Relaxed structures: Ga3AlP3Sb

In Ga3AlP3Sb, one Al atom in 4 was replaced by Ti, Zn or Sn. All runs used one cell of 32 atoms, in which the atoms and the lattice relaxed.

Ga3AlP3Sb (Amm2), relaxed in r2SCAN+rVV10:
{"group": "Amm2", "cell": {"a": 3.966, "b": 7.959, "c": 11.245}, "sites": [["Al", "2b", 0.5, 0, 0.017], ["Ga", "2b", 0.5, 0, 0.4974], ["Ga", "4d", 0, 0.2378, 0.2437], ["P", "2a", 0, 0, 0.3729], ["P", "4e", 0.5, 0.2481, 0.6251], ["Sb", "2a", 0, 0, 0.875]]}

Ga3AlP3Sb (Amm2), relaxed in HISS:
{"group": "Amm2", "cell": {"a": 3.958, "b": 7.938, "c": 11.233}, "sites": [["Al", "2b", 0.5, 0, 0.0167], ["Ga", "2b", 0.5, 0, 0.4974], ["Ga", "4d", 0, 0.2378, 0.2438], ["P", "2a", 0, 0, 0.373], ["P", "4e", 0.5, 0.2482, 0.6251], ["Sb", "2a", 0, 0, 0.875]]}

Ga3AlP3Sb (Amm2), relaxed in HSE06:
{"group": "Amm2", "cell": {"a": 3.984, "b": 7.986, "c": 11.297}, "sites": [["Al", "2b", 0.5, 0, 0.0165], ["Ga", "2b", 0.5, 0, 0.4976], ["Ga", "4d", 0, 0.2375, 0.2437], ["P", "2a", 0, 0, 0.3732], ["P", "4e", 0.5, 0.2487, 0.625], ["Sb", "2a", 0, 0, 0.8752]]}

Ti substituting for Al in Ga3AlP3Sb (Amm2), 1 in 4, spin-polarized, relaxed in r2SCAN:
{"group": "Imm2", "cell": {"a": 8.026, "b": 15.757, "c": 11.37}, "sites": [["Al", "2b", 0, 0.5, 0.0164], ["Al", "4d", 0, 0.2422, 0.0187], ["Ga", "2a", 0, 0, 0.4966], ["Ga", "2b", 0, 0.5, 0.4969], ["Ga", "4d", 0, 0.2503, 0.4965], ["Ga", "8e", 0.235, 0.3742, 0.2404], ["Ga", "8e", 0.2422, 0.1251, 0.2469], ["P", "4c", 0.2368, 0.5, 0.6293], ["P", "4c", 0.2491, 0, 0.6227], ["P", "4d", 0, 0.125, 0.3721], ["P", "4d", 0, 0.375, 0.3712], ["P", "8e", 0.2481, 0.2519, 0.624], ["Sb", "4d", 0, 0.119, 0.8678], ["Sb", "4d", 0, 0.3706, 0.8803], ["Ti", "2a", 0, 0, 0.0279]]}

Ti substituting for Al in Ga3AlP3Sb (Amm2), 1 in 4, spin-polarized, relaxed in PBEsol:
{"group": "Imm2", "cell": {"a": 8.008, "b": 15.681, "c": 11.327}, "sites": [["Al", "2a", 0, 0, 0.9825], ["Al", "4d", 0, 0.2584, 0.9795], ["Ga", "2a", 0, 0, 0.5049], ["Ga", "2b", 0, 0.5, 0.5041], ["Ga", "4d", 0, 0.2499, 0.5042], ["Ga", "8e", 0.2345, 0.1258, 0.7597], ["Ga", "8e", 0.2411, 0.3749, 0.7536], ["P", "4c", 0.2365, 0, 0.372], ["P", "4c", 0.2475, 0.5, 0.3771], ["P", "4d", 0, 0.1253, 0.6296], ["P", "4d", 0, 0.3751, 0.6287], ["P", "8e", 0.2463, 0.2484, 0.3759], ["Sb", "4d", 0, 0.1298, 0.12], ["Sb", "4d", 0, 0.3831, 0.1304], ["Ti", "2b", 0, 0.5, 0.9687]]}

Ti substituting for Al in Ga3AlP3Sb (Amm2), 1 in 4, spin-polarized, relaxed in r2SCAN+rVV10:
{"group": "Imm2", "cell": {"a": 8.002, "b": 15.701, "c": 11.336}, "sites": [["Al", "2a", 0, 0, 0.9835], ["Al", "4d", 0, 0.2582, 0.981], ["Ga", "2a", 0, 0, 0.5034], ["Ga", "2b", 0, 0.5, 0.5035], ["Ga", "4d", 0, 0.2497, 0.5035], ["Ga", "8e", 0.2349, 0.1258, 0.7597], ["Ga", "8e", 0.2423, 0.3749, 0.7531], ["P", "4c", 0.2362, 0, 0.3707], ["P", "4c", 0.2487, 0.5, 0.3774], ["P", "4d", 0, 0.125, 0.6289], ["P", "4d", 0, 0.375, 0.628], ["P", "8e", 0.2476, 0.2481, 0.376], ["Sb", "4d", 0, 0.1297, 0.1195], ["Sb", "4d", 0, 0.3813, 0.1323], ["Ti", "2b", 0, 0.5, 0.9715]]}

Ti substituting for Al in Ga3AlP3Sb (Amm2), 1 in 4, spin-polarized, relaxed in HISS:
{"group": "Imm2", "cell": {"a": 7.99, "b": 15.718, "c": 11.312}, "sites": [["Al", "2a", 0, 0, 0.9844], ["Al", "4d", 0, 0.257, 0.9824], ["Ga", "2a", 0, 0, 0.5026], ["Ga", "2b", 0, 0.5, 0.5031], ["Ga", "4d", 0, 0.2496, 0.5032], ["Ga", "8e", 0.2347, 0.1257, 0.7596], ["Ga", "8e", 0.242, 0.3745, 0.7529], ["P", "4c", 0.2351, 0, 0.3692], ["P", "4c", 0.2493, 0.5, 0.3772], ["P", "4d", 0, 0.1249, 0.6286], ["P", "4d", 0, 0.3749, 0.6276], ["P", "8e", 0.2483, 0.2483, 0.376], ["Sb", "4d", 0, 0.129, 0.1201], ["Sb", "4d", 0, 0.3796, 0.1334], ["Ti", "2b", 0, 0.5, 0.9729]]}

Ti substituting for Al in Ga3AlP3Sb (Amm2), 1 in 4, spin-polarized, relaxed in HSE06:
{"group": "Imm2", "cell": {"a": 8.034, "b": 15.799, "c": 11.381}, "sites": [["Al", "2b", 0, 0.5, 0.0159], ["Al", "4d", 0, 0.2425, 0.018], ["Ga", "2a", 0, 0, 0.4967], ["Ga", "2b", 0, 0.5, 0.4971], ["Ga", "4d", 0, 0.2503, 0.4967], ["Ga", "8e", 0.2347, 0.3743, 0.2404], ["Ga", "8e", 0.2421, 0.1253, 0.247], ["P", "4c", 0.2364, 0.5, 0.6299], ["P", "4c", 0.2494, 0, 0.6227], ["P", "4d", 0, 0.125, 0.3723], ["P", "4d", 0, 0.375, 0.3714], ["P", "8e", 0.2484, 0.2518, 0.6239], ["Sb", "4d", 0, 0.1195, 0.8674], ["Sb", "4d", 0, 0.3708, 0.8804], ["Ti", "2a", 0, 0, 0.0276]]}

Zn substituting for Al in Ga3AlP3Sb (Amm2), 1 in 4, relaxed in r2SCAN:
{"group": "Imm2", "cell": {"a": 8.004, "b": 15.619, "c": 11.38}, "sites": [["Al", "2a", 0, 0, 0.9823], ["Al", "4d", 0, 0.2548, 0.9801], ["Ga", "2a", 0, 0, 0.4994], ["Ga", "2b", 0, 0.5, 0.5033], ["Ga", "4d", 0, 0.2495, 0.5039], ["Ga", "8e", 0.2372, 0.1253, 0.7565], ["Ga", "8e", 0.2387, 0.3764, 0.7559], ["P", "4c", 0.2467, 0, 0.3755], ["P", "4c", 0.2487, 0.5, 0.3769], ["P", "4d", 0, 0.1244, 0.6281], ["P", "4d", 0, 0.3751, 0.6284], ["P", "8e", 0.2475, 0.2489, 0.3758], ["Sb", "4d", 0, 0.1281, 0.1252], ["Sb", "4d", 0, 0.381, 0.1276], ["Zn", "2b", 0, 0.5, 0.9708]]}

Zn substituting for Al in Ga3AlP3Sb (Amm2), 1 in 4, relaxed in PBEsol:
{"group": "Imm2", "cell": {"a": 7.986, "b": 15.555, "c": 11.349}, "sites": [["Al", "2a", 0, 0, 0.9819], ["Al", "4d", 0, 0.2555, 0.9795], ["Ga", "2a", 0, 0, 0.4999], ["Ga", "2b", 0, 0.5, 0.5036], ["Ga", "4d", 0, 0.2495, 0.5042], ["Ga", "8e", 0.2372, 0.1253, 0.7566], ["Ga", "8e", 0.2388, 0.3764, 0.7559], ["P", "4c", 0.2462, 0, 0.3759], ["P", "4c", 0.2478, 0.5, 0.377], ["P", "4d", 0, 0.1243, 0.6285], ["P", "4d", 0, 0.3751, 0.6288], ["P", "8e", 0.2464, 0.2489, 0.3759], ["Sb", "4d", 0, 0.1285, 0.1249], ["Sb", "4d", 0, 0.3821, 0.1274], ["Zn", "2b", 0, 0.5, 0.9692]]}

Zn substituting for Al in Ga3AlP3Sb (Amm2), 1 in 4, relaxed in r2SCAN+rVV10:
{"group": "Imm2", "cell": {"a": 7.981, "b": 15.562, "c": 11.348}, "sites": [["Al", "2a", 0, 0, 0.9822], ["Al", "4d", 0, 0.255, 0.9799], ["Ga", "2a", 0, 0, 0.4996], ["Ga", "2b", 0, 0.5, 0.5034], ["Ga", "4d", 0, 0.2496, 0.5039], ["Ga", "8e", 0.2372, 0.1253, 0.7565], ["Ga", "8e", 0.2387, 0.3764, 0.7559], ["P", "4c", 0.2463, 0, 0.3756], ["P", "4c", 0.2484, 0.5, 0.377], ["P", "4d", 0, 0.1244, 0.6282], ["P", "4d", 0, 0.3751, 0.6285], ["P", "8e", 0.2471, 0.2489, 0.3758], ["Sb", "4d", 0, 0.1283, 0.1252], ["Sb", "4d", 0, 0.3813, 0.1276], ["Zn", "2b", 0, 0.5, 0.9702]]}

Zn substituting for Al in Ga3AlP3Sb (Amm2), 1 in 4, relaxed in HSE06:
{"group": "Imm2", "cell": {"a": 8.013, "b": 15.629, "c": 11.414}, "sites": [["Al", "2b", 0, 0.5, 0.0173], ["Al", "4d", 0, 0.2444, 0.0198], ["Ga", "2a", 0, 0, 0.4966], ["Ga", "2b", 0, 0.5, 0.5005], ["Ga", "4d", 0, 0.2505, 0.4961], ["Ga", "8e", 0.2365, 0.3747, 0.243], ["Ga", "8e", 0.239, 0.1237, 0.2446], ["P", "4c", 0.245, 0.5, 0.6253], ["P", "4c", 0.2491, 0, 0.6228], ["P", "4d", 0, 0.125, 0.3718], ["P", "4d", 0, 0.3756, 0.3718], ["P", "8e", 0.2477, 0.2513, 0.6239], ["Sb", "4d", 0, 0.1186, 0.8713], ["Sb", "4d", 0, 0.3714, 0.8755], ["Zn", "2a", 0, 0, 0.0306]]}

Sn substituting for Al in Ga3AlP3Sb (Amm2), 1 in 4, relaxed in r2SCAN:
{"group": "Imm2", "cell": {"a": 8.068, "b": 16.018, "c": 11.317}, "sites": [["Al", "2a", 0, 0, 0.9828], ["Al", "4d", 0, 0.2489, 0.9801], ["Ga", "2a", 0, 0, 0.5034], ["Ga", "2b", 0, 0.5, 0.502], ["Ga", "4d", 0, 0.2501, 0.5019], ["Ga", "8e", 0.2306, 0.1247, 0.759], ["Ga", "8e", 0.236, 0.3732, 0.7536], ["P", "4c", 0.2382, 0, 0.3686], ["P", "4c", 0.2495, 0.5, 0.3755], ["P", "4d", 0, 0.125, 0.6263], ["P", "4d", 0, 0.375, 0.6259], ["P", "8e", 0.2493, 0.2494, 0.375], ["Sb", "4d", 0, 0.1251, 0.1243], ["Sb", "4d", 0, 0.3667, 0.1344], ["Sn", "2b", 0, 0.5, 0.9873]]}

Sn substituting for Al in Ga3AlP3Sb (Amm2), 1 in 4, relaxed in PBEsol:
{"group": "Imm2", "cell": {"a": 8.044, "b": 15.955, "c": 11.289}, "sites": [["Al", "2b", 0, 0.5, 0.018], ["Al", "4d", 0, 0.2515, 0.021], ["Ga", "2a", 0, 0, 0.4979], ["Ga", "2b", 0, 0.5, 0.4966], ["Ga", "4d", 0, 0.2498, 0.4979], ["Ga", "8e", 0.2302, 0.3754, 0.2409], ["Ga", "8e", 0.2355, 0.1268, 0.2462], ["P", "4c", 0.2381, 0.5, 0.6315], ["P", "4c", 0.2484, 0, 0.6246], ["P", "4d", 0, 0.125, 0.3742], ["P", "4d", 0, 0.3749, 0.3739], ["P", "8e", 0.2479, 0.2505, 0.6251], ["Sb", "4d", 0, 0.1342, 0.8652], ["Sb", "4d", 0, 0.3751, 0.8754], ["Sn", "2a", 0, 0, 0.0116]]}

Sn substituting for Al in Ga3AlP3Sb (Amm2), 1 in 4, relaxed in r2SCAN+rVV10:
{"group": "Imm2", "cell": {"a": 8.047, "b": 15.966, "c": 11.26}, "sites": [["Al", "2a", 0, 0, 0.9827], ["Al", "4d", 0, 0.249, 0.9799], ["Ga", "2a", 0, 0, 0.5033], ["Ga", "2b", 0, 0.5, 0.502], ["Ga", "4d", 0, 0.2501, 0.5019], ["Ga", "8e", 0.2307, 0.1247, 0.759], ["Ga", "8e", 0.2361, 0.3733, 0.7537], ["P", "4c", 0.2372, 0, 0.3687], ["P", "4c", 0.249, 0.5, 0.3755], ["P", "4d", 0, 0.125, 0.6261], ["P", "4d", 0, 0.3751, 0.6259], ["P", "8e", 0.2488, 0.2494, 0.375], ["Sb", "4d", 0, 0.1251, 0.1244], ["Sb", "4d", 0, 0.3667, 0.1346], ["Sn", "2b", 0, 0.5, 0.9869]]}

Sn substituting for Al in Ga3AlP3Sb (Amm2), 1 in 4, relaxed in HSE06:
{"group": "Imm2", "cell": {"a": 8.081, "b": 15.994, "c": 11.332}, "sites": [["Al", "2a", 0, 0, 0.9824], ["Al", "4d", 0, 0.2489, 0.9801], ["Ga", "2a", 0, 0, 0.5029], ["Ga", "2b", 0, 0.5, 0.502], ["Ga", "4d", 0, 0.2502, 0.5017], ["Ga", "8e", 0.2305, 0.1246, 0.7589], ["Ga", "8e", 0.2365, 0.3732, 0.7537], ["P", "4c", 0.2379, 0, 0.3692], ["P", "4c", 0.2498, 0.5, 0.3757], ["P", "4d", 0, 0.1249, 0.6261], ["P", "4d", 0, 0.375, 0.6266], ["P", "8e", 0.2495, 0.2496, 0.3752], ["Sb", "4d", 0, 0.125, 0.1241], ["Sb", "4d", 0, 0.3671, 0.134], ["Sn", "2b", 0, 0.5, 0.9864]]}
